Relaxed structures from a DFT study of interstitial H in Sc2O3 (Ia-3)

They can include metastable forms and reference structures, such as a clean host or a free molecule. Learned potentials proposed many of the starting structures, and made any amorphous part.

A periodic cell (HO48Sc32, net moment 1 μB), relaxed in HSE06:
81
Lattice="0 0 -9.8336 0 9.8336 0 9.8336 0 0" pbc="T T T"
Sc 0.008 0.007 -9.832
O 3.566 1.293 -8.92
O 6.302 3.626 -8.9
O 1.387 6.211 -8.901
O 8.448 8.546 -8.899
O 6.212 0.938 -8.453
H 1.353 1.353 -8.486
O 8.87 1.395 -8.545
O 0.92 3.565 -8.546
O 3.618 3.972 -8.452
O 8.537 5.859 -8.453
O 5.855 6.305 -8.548
O 3.978 8.447 -8.548
O 1.295 8.869 -8.444
Sc 4.921 2.458 -7.737
Sc 9.829 7.371 -7.732
Sc 2.814 0.004 -7.387
Sc 2.103 4.921 -7.381
Sc 7.022 4.917 -7.381
Sc 7.725 9.831 -7.379
Sc 0.005 2.452 -7.026
Sc 4.915 7.375 -7.028
O 1.294 0.919 -6.274
O 8.542 3.975 -6.311
O 3.624 5.857 -6.311
O 6.207 8.892 -6.312
O 3.973 1.387 -6.221
O 5.858 3.528 -6.216
O 0.939 6.302 -6.213
O 8.889 8.442 -6.211
O 8.447 1.292 -5.862
O 1.387 3.618 -5.867
O 6.304 6.207 -5.862
O 3.529 8.541 -5.864
Sc 2.459 2.102 -4.918
Sc 7.375 2.812 -4.925
Sc 4.915 4.915 -4.924
Sc 9.833 4.915 -4.923
Sc 2.458 7.021 -4.922
Sc 7.374 7.725 -4.923
Sc 4.917 9.832 -4.924
Sc 9.827 9.829 -4.913
O 6.306 1.291 -3.985
O 3.528 3.623 -3.982
O 8.446 6.206 -3.983
O 1.387 8.537 -3.98
O 0.939 1.386 -3.628
O 8.893 3.527 -3.633
O 3.978 6.303 -3.632
O 5.856 8.445 -3.633
O 3.626 0.939 -3.537
O 6.208 3.977 -3.536
O 1.292 5.854 -3.534
O 8.54 8.888 -3.529
Sc 4.918 2.458 -2.818
Sc 0.001 7.373 -2.816
Sc 7.024 0 -2.466
Sc 2.812 4.914 -2.464
Sc 7.726 4.916 -2.466
Sc 2.108 9.828 -2.468
Sc 9.832 2.46 -2.115
Sc 4.917 7.373 -2.114
O 8.546 0.94 -1.392
O 1.292 3.977 -1.392
O 6.207 5.856 -1.394
O 3.628 8.888 -1.397
O 5.86 1.386 -1.302
O 3.976 3.528 -1.298
O 8.889 6.31 -1.3
O 0.941 8.447 -1.293
O 1.396 1.294 -0.97
O 8.443 3.628 -0.951
O 6.31 8.539 -0.951
O 3.528 6.206 -0.947
Sc 7.372 2.107 -0.011
Sc 2.453 2.813 -0.001
Sc 4.915 4.916 -0.007
Sc 9.83 4.926 -0.013
Sc 7.374 7.023 -0.006
Sc 2.461 7.724 -0.009
Sc 4.927 9.826 -0.01

A periodic cell (HO48Sc32, charge -1), relaxed in HSE06:
81
Lattice="0 0 -9.8336 0 9.8336 0 9.8336 0 0" pbc="T T T"
Sc 0.103 0.102 -9.737
Sc 2.369 2.739 -9.731
O 3.664 1.304 -8.975
O 6.297 3.63 -8.905
O 1.385 6.22 -8.913
O 8.46 8.561 -8.888
O 5.843 6.31 -8.551
O 3.97 8.468 -8.557
O 6.221 0.927 -8.455
O 8.813 1.413 -8.545
O 0.866 3.663 -8.535
O 8.523 5.876 -8.458
H 1.394 1.399 -8.44
O 3.599 3.96 -8.434
O 1.294 8.813 -8.426
Sc 4.935 2.453 -7.752
Sc 9.821 7.372 -7.733
Sc 2.738 0.11 -7.471
Sc 2.088 4.933 -7.386
Sc 7.029 4.913 -7.381
Sc 7.722 9.831 -7.382
Sc 0.107 2.37 -7.101
Sc 4.891 7.395 -7.035
O 8.548 3.972 -6.32
O 3.621 5.864 -6.311
O 6.201 8.892 -6.316
O 1.302 0.866 -6.177
O 3.961 1.405 -6.242
O 5.864 3.527 -6.219
O 0.935 6.297 -6.209
O 8.879 8.43 -6.201
O 8.469 1.28 -5.87
O 1.406 3.597 -5.879
O 6.298 6.207 -5.864
O 3.519 8.549 -5.867
Sc 2.454 2.087 -4.906
Sc 7.396 2.802 -4.949
Sc 4.911 4.91 -4.93
Sc 9.831 4.893 -4.94
Sc 2.46 7.029 -4.926
Sc 7.367 7.717 -4.921
Sc 4.899 9.83 -4.945
Sc 9.822 9.823 -4.894
O 6.31 1.287 -3.996
O 3.529 3.621 -3.976
O 8.447 6.199 -3.99
O 1.382 8.523 -3.962
O 0.927 1.384 -3.62
O 8.892 3.523 -3.64
O 3.976 6.295 -3.632
O 5.85 8.446 -3.64
O 3.631 0.934 -3.542
O 6.208 3.975 -3.544
O 1.29 5.843 -3.529
O 8.534 8.872 -3.516
Sc 4.915 2.459 -2.811
Sc 0.004 7.374 -2.801
Sc 7.038 0.003 -2.464
Sc 7.718 4.917 -2.473
Sc 2.108 9.821 -2.466
Sc 2.805 4.89 -2.443
Sc -0.001 2.458 -2.118
Sc 4.917 7.367 -2.122
O 8.562 0.951 -1.381
O 1.282 3.97 -1.371
O 6.2 5.85 -1.394
O 3.639 8.878 -1.408
O 5.877 1.381 -1.316
O 3.975 3.519 -1.291
O 8.874 6.322 -1.306
O 0.952 8.459 -1.278
O 1.414 1.294 -1.027
O 8.431 3.639 -0.962
O 6.322 8.533 -0.966
O 3.525 6.2 -0.946
Sc 7.373 2.107 -0.02
Sc 4.895 4.899 -0.009
Sc 9.825 4.944 -0.017
Sc 7.375 7.037 -0.003
Sc 2.459 7.722 -0.007
Sc 4.945 9.822 -0.015

A periodic cell (HO48Sc32, net moment 1 μB), relaxed in HSE06:
81
Lattice="0 0 -9.8336 0 9.8336 0 9.8336 0 0" pbc="T T T"
Sc 7.355 2.097 -9.814
Sc 2.48 2.815 -9.817
Sc 4.924 4.921 -9.825
Sc 0.014 4.964 -9.783
Sc 7.394 7.029 -9.804
Sc 2.468 7.725 -9.826
Sc 4.916 9.829 -9.813
Sc 9.825 9.822 -9.831
O 3.527 1.286 -8.897
O 6.304 3.62 -8.885
O 1.42 6.222 -8.865
O 8.461 8.555 -8.887
O 8.889 1.394 -8.548
O 0.947 3.532 -8.534
O 5.87 6.299 -8.535
O 3.979 8.424 -8.531
O 1.306 8.936 -8.518
O 6.206 0.936 -8.442
O 3.632 3.971 -8.441
O 8.554 5.861 -8.42
Sc 4.915 2.45 -7.73
Sc 0.079 7.432 -7.679
Sc 2.109 4.906 -7.358
Sc 7.036 4.917 -7.365
Sc 7.711 9.828 -7.368
Sc 2.782 9.76 -7.324
Sc 0 2.453 -7.027
Sc 4.931 7.372 -7.01
O 1.325 1.004 -6.324
O 8.537 3.958 -6.284
O 3.621 5.863 -6.308
O 6.206 8.901 -6.291
O 4.008 1.376 -6.207
O 5.854 3.52 -6.201
O 0.907 6.222 -6.201
O 8.801 8.386 -6.225
O 8.475 1.263 -5.863
O 1.393 3.617 -5.835
O 6.307 6.201 -5.849
O 3.606 8.534 -5.816
Sc 0.102 9.647 -5.084
Sc 2.553 2.141 -4.989
Sc 2.409 7.066 -4.974
Sc 7.367 2.78 -4.929
Sc 0.003 4.912 -4.91
Sc 4.919 4.938 -4.908
Sc 7.366 7.712 -4.896
Sc 4.934 9.819 -4.904
H 0.183 2.134 -4.077
O 6.303 1.286 -3.961
O 3.552 3.638 -3.979
O 8.437 6.168 -3.951
O 1.431 8.577 -3.89
O 0.856 1.518 -3.716
O 8.944 3.434 -3.615
O 3.988 6.313 -3.618
O 5.867 8.449 -3.605
O 3.58 0.966 -3.531
O 6.233 3.966 -3.523
O 1.287 5.873 -3.528
O 8.565 8.857 -3.538
Sc 4.923 2.462 -2.799
Sc 0.002 7.375 -2.783
Sc 2.815 4.941 -2.467
Sc 7.049 9.824 -2.461
Sc 7.723 4.918 -2.441
Sc 2.147 9.803 -2.407
Sc 4.93 7.365 -2.102
Sc 9.809 2.514 -1.945
O 8.538 0.955 -1.375
O 1.296 4.01 -1.353
O 6.224 5.851 -1.381
O 3.63 8.897 -1.385
O 5.852 1.381 -1.284
O 3.98 3.538 -1.291
O 8.898 6.309 -1.271
O 0.946 8.44 -1.277
O 1.389 1.307 -0.98
O 8.445 3.643 -0.902
O 3.543 6.212 -0.938
O 6.314 8.54 -0.93

A periodic cell (HO48Sc32, charge +1), relaxed in DD-RSH-CAM:
81
Lattice="0 0 -9.8336 0 9.8336 0 9.8336 0 0" pbc="T T T"
Sc 7.357 2.094 -9.809
Sc 2.481 2.814 -9.819
Sc 0.013 4.94 -9.801
Sc 4.928 4.916 -9.828
Sc 7.377 7.021 -9.824
Sc 2.472 7.709 -9.814
Sc 4.927 9.825 -9.825
Sc 9.832 9.812 -9.814
O 3.54 1.289 -8.893
O 6.303 3.616 -8.882
O 1.392 6.209 -8.872
O 8.459 8.534 -8.883
O 8.894 1.374 -8.531
O 0.952 3.531 -8.529
O 5.869 6.292 -8.534
O 3.982 8.443 -8.538
O 6.214 0.933 -8.447
O 3.631 3.97 -8.445
O 8.55 5.862 -8.437
O 1.298 8.883 -8.444
Sc 4.93 2.46 -7.731
Sc 0.008 7.364 -7.72
Sc 2.121 4.916 -7.365
Sc 7.035 4.912 -7.367
Sc 2.818 9.821 -7.382
Sc 7.72 9.825 -7.376
Sc 0.007 2.453 -7.028
Sc 4.923 7.366 -7.021
O 1.314 0.936 -6.295
O 8.547 3.964 -6.284
O 3.63 5.856 -6.285
O 6.215 8.884 -6.287
O 4.001 1.375 -6.221
O 5.865 3.528 -6.205
O 0.952 6.301 -6.195
O 8.885 8.428 -6.212
O 6.307 6.204 -5.856
O 3.539 8.536 -5.86
O 8.469 1.274 -5.846
O 1.392 3.619 -5.849
Sc 2.547 2.13 -4.989
Sc 9.825 9.748 -4.987
Sc 7.365 2.795 -4.922
Sc 0.011 4.933 -4.921
Sc 4.936 4.923 -4.907
Sc 2.479 7.029 -4.908
Sc 7.362 7.708 -4.904
Sc 4.92 9.813 -4.91
O 6.28 1.286 -3.971
H 0.2 2.235 -4.029
O 3.56 3.625 -3.98
O 8.455 6.186 -3.958
O 1.396 8.591 -3.953
O 0.818 1.549 -3.72
O 8.967 3.45 -3.621
O 3.983 6.297 -3.613
O 5.864 8.445 -3.614
O 3.563 0.956 -3.544
O 6.245 3.959 -3.527
O 1.303 5.878 -3.527
O 8.549 8.883 -3.544
Sc 4.92 2.458 -2.8
Sc 0.004 7.373 -2.794
Sc 2.818 4.919 -2.452
Sc 7.028 9.831 -2.455
Sc 7.728 4.921 -2.444
Sc 2.154 9.79 -2.405
Sc 4.932 7.361 -2.1
Sc 9.803 2.5 -1.927
O 8.537 0.94 -1.351
O 6.226 5.851 -1.382
O 3.625 8.886 -1.382
O 5.858 1.374 -1.288
O 3.978 3.535 -1.291
O 1.3 3.991 -1.344
O 8.899 6.301 -1.283
O 0.958 8.441 -1.278
O 1.389 1.291 -0.98
O 8.445 3.634 -0.911
O 3.546 6.208 -0.936
O 6.304 8.533 -0.939

A periodic cell (HO48Sc32, net moment 1 μB), relaxed in DD-RSH-CAM:
81
Lattice="0 0 -9.8336 0 9.8336 0 9.8336 0 0" pbc="T T T"
O 3.568 1.295 -8.916
O 6.297 3.623 -8.897
O 1.382 6.213 -8.899
O 8.453 8.542 -8.897
O 6.214 0.94 -8.458
H 1.353 1.353 -8.486
O 8.87 1.389 -8.543
O 0.924 3.567 -8.544
O 3.617 3.971 -8.459
O 8.535 5.861 -8.458
O 5.858 6.299 -8.545
O 3.975 8.451 -8.544
O 1.296 8.869 -8.45
Sc 4.92 2.458 -7.736
Sc 9.829 7.372 -7.731
Sc 2.813 0.001 -7.384
Sc 2.104 4.919 -7.381
Sc 7.022 4.917 -7.381
Sc 7.725 9.831 -7.38
Sc 0.002 2.455 -7.026
Sc 4.917 7.374 -7.028
O 1.296 0.923 -6.272
O 8.538 3.974 -6.304
O 3.622 5.859 -6.306
O 6.21 8.89 -6.306
O 3.972 1.38 -6.223
O 5.86 3.533 -6.218
O 0.942 6.296 -6.216
O 8.887 8.448 -6.214
O 8.452 1.295 -5.865
O 1.38 3.616 -5.868
O 6.299 6.21 -5.864
O 3.536 8.537 -5.865
Sc 2.459 2.103 -4.92
Sc 7.375 2.811 -4.923
Sc 4.915 4.915 -4.924
Sc 9.832 4.916 -4.922
Sc 2.459 7.022 -4.922
Sc 7.374 7.724 -4.923
Sc 4.917 9.831 -4.923
Sc 9.828 9.83 -4.914
O 6.3 1.294 -3.982
O 3.533 3.621 -3.98
O 8.451 6.21 -3.981
O 1.382 8.535 -3.978
O 0.941 1.381 -3.626
O 8.891 3.533 -3.63
O 3.976 6.298 -3.63
O 5.859 8.45 -3.629
O 3.623 0.941 -3.543
O 6.21 3.975 -3.541
O 1.295 5.857 -3.54
O 8.537 8.887 -3.535
Sc 4.918 2.458 -2.817
Sc 0.001 7.373 -2.816
Sc 7.024 0 -2.466
Sc 2.812 4.916 -2.465
Sc 7.725 4.916 -2.466
Sc 2.109 9.829 -2.468
Sc 9.832 2.459 -2.115
Sc 4.917 7.373 -2.115
O 8.543 0.942 -1.387
O 1.296 3.974 -1.388
O 6.211 5.859 -1.389
O 3.626 8.887 -1.391
O 5.862 1.381 -1.304
O 3.975 3.535 -1.301
O 8.887 6.304 -1.302
O 0.943 8.452 -1.297
O 1.39 1.296 -0.97
O 8.448 3.625 -0.952
O 6.305 8.537 -0.953
O 3.534 6.209 -0.949
Sc 0.004 0.004 -0.002
Sc 7.372 2.108 -0.011
Sc 2.456 2.813 -0.004
Sc 4.917 4.917 -0.008
Sc 9.831 4.925 -0.012
Sc 7.374 7.023 -0.006
Sc 2.46 7.724 -0.008
Sc 4.925 9.827 -0.009

A periodic cell (HO48Sc32, charge -1), relaxed in DD-RSH-CAM:
81
Lattice="0 0 -9.8336 0 9.8336 0 9.8336 0 0" pbc="T T T"
Sc 0.096 0.095 -9.744
Sc 2.373 2.737 -9.732
O 3.669 1.305 -8.971
O 6.292 3.626 -8.902
O 1.379 6.223 -8.909
O 8.463 8.557 -8.885
O 3.965 8.47 -8.554
O 6.224 0.93 -8.46
O 8.812 1.406 -8.545
O 0.869 3.669 -8.534
O 8.522 5.876 -8.465
O 5.844 6.304 -8.547
H 1.403 1.4 -8.439
O 3.597 3.957 -8.44
O 1.295 8.812 -8.434
Sc 4.933 2.452 -7.75
Sc 9.821 7.373 -7.732
Sc 2.737 0.107 -7.467
Sc 2.09 4.932 -7.387
Sc 7.027 4.916 -7.38
Sc 7.72 9.831 -7.382
Sc 0.107 2.372 -7.103
Sc 4.891 7.396 -7.034
O 8.543 3.975 -6.314
O 3.618 5.866 -6.305
O 6.203 8.89 -6.309
O 1.306 0.868 -6.171
O 3.957 1.399 -6.243
O 5.866 3.534 -6.222
O 0.938 6.292 -6.213
O 8.878 8.437 -6.204
O 8.471 1.285 -5.875
O 1.4 3.596 -5.883
O 6.291 6.212 -5.865
O 3.526 8.542 -5.863
Sc 2.453 2.089 -4.907
Sc 7.397 2.805 -4.949
Sc 4.912 4.911 -4.928
Sc 9.831 4.895 -4.94
Sc 2.459 7.026 -4.923
Sc 7.368 7.719 -4.922
Sc 4.899 9.83 -4.944
Sc 9.822 9.827 -4.896
O 6.305 1.292 -3.996
O 3.535 3.617 -3.974
O 8.452 6.204 -3.986
O 1.375 8.521 -3.962
O 0.931 1.378 -3.615
O 8.891 3.53 -3.637
O 3.975 6.29 -3.627
O 5.854 8.451 -3.635
O 3.627 0.937 -3.547
O 6.213 3.974 -3.549
O 1.292 5.843 -3.535
O 8.532 8.872 -3.521
Sc 4.917 2.459 -2.813
Sc 0.005 7.373 -2.803
Sc 7.037 0.004 -2.466
Sc 7.72 4.916 -2.472
Sc 2.108 9.821 -2.466
Sc 2.806 4.89 -2.443
Sc 9.832 2.457 -2.12
Sc 4.917 7.367 -2.119
O 8.558 0.954 -1.377
O 1.286 3.964 -1.369
O 6.205 5.853 -1.389
O 3.636 8.878 -1.402
O 5.877 1.375 -1.318
O 3.977 3.526 -1.297
O 8.873 6.317 -1.308
O 0.954 8.462 -1.281
O 1.406 1.295 -1.027
O 8.437 3.635 -0.962
O 6.318 8.532 -0.967
O 3.531 6.202 -0.949
Sc 7.373 2.107 -0.019
Sc 4.896 4.899 -0.009
Sc 9.828 4.943 -0.018
Sc 7.374 7.036 -0.001
Sc 2.458 7.719 -0.008
Sc 4.944 9.821 -0.012

A periodic cell (HO48Sc32, net moment 1 μB), relaxed in DD-RSH-CAM:
81
Lattice="0 0 -9.8336 0 9.8336 0 9.8336 0 0" pbc="T T T"
Sc 4.917 -0.001 -9.815
Sc 7.354 2.098 -9.814
Sc 2.483 2.813 -9.819
Sc 4.922 4.921 -9.822
Sc 0.011 4.96 -9.785
Sc 7.392 7.027 -9.805
Sc 2.469 7.723 -9.819
O 3.536 1.29 -8.895
O 6.3 3.618 -8.885
O 1.409 6.226 -8.863
O 8.466 8.548 -8.885
O 8.886 1.388 -8.546
O 0.951 3.538 -8.531
O 5.872 6.294 -8.529
O 3.977 8.434 -8.526
O 1.307 8.937 -8.529
O 6.211 0.936 -8.445
O 3.627 3.968 -8.444
O 8.55 5.862 -8.43
Sc 4.917 2.451 -7.733
Sc 0.082 7.431 -7.673
Sc 2.109 4.91 -7.359
Sc 7.039 4.916 -7.367
Sc 7.716 9.828 -7.368
Sc 2.775 9.755 -7.321
Sc 9.831 2.451 -7.031
Sc 4.927 7.372 -7.01
O 1.324 1.002 -6.316
O 8.535 3.954 -6.278
O 3.616 5.865 -6.298
O 6.213 8.897 -6.286
O 4.005 1.372 -6.213
O 5.857 3.527 -6.206
O 0.905 6.211 -6.204
O 8.804 8.392 -6.224
O 8.481 1.266 -5.862
O 6.3 6.206 -5.853
O 1.388 3.612 -5.838
O 3.617 8.533 -5.813
Sc 0.095 9.65 -5.08
Sc 2.555 2.14 -4.989
Sc 2.406 7.072 -4.98
Sc 7.366 2.783 -4.927
Sc 0.002 4.913 -4.907
Sc 4.923 4.937 -4.905
Sc 7.366 7.709 -4.892
Sc 4.936 9.822 -4.904
H 0.192 2.124 -4.089
O 6.298 1.291 -3.958
O 3.557 3.635 -3.978
O 8.44 6.172 -3.946
O 1.425 8.581 -3.891
O 0.858 1.517 -3.719
O 8.937 3.446 -3.611
O 3.986 6.303 -3.615
O 5.87 8.454 -3.602
O 3.576 0.969 -3.534
O 6.237 3.963 -3.525
O 1.295 5.878 -3.533
O 8.561 8.856 -3.543
Sc 4.923 2.463 -2.798
Sc 0.002 7.375 -2.788
Sc 2.818 4.941 -2.464
Sc 7.045 9.824 -2.459
Sc 7.721 4.921 -2.438
Sc 2.153 9.802 -2.404
Sc 4.931 7.362 -2.104
Sc 9.806 2.517 -1.952
O 8.533 0.959 -1.372
O 6.224 5.853 -1.374
O 3.627 8.89 -1.376
O 5.856 1.377 -1.289
O 3.98 3.543 -1.294
O 1.3 4.006 -1.347
O 8.897 6.306 -1.275
O 0.952 8.443 -1.283
O 1.384 1.309 -0.988
O 8.448 3.639 -0.906
O 3.547 6.216 -0.939
O 6.307 8.536 -0.931
Sc 9.823 9.822 0
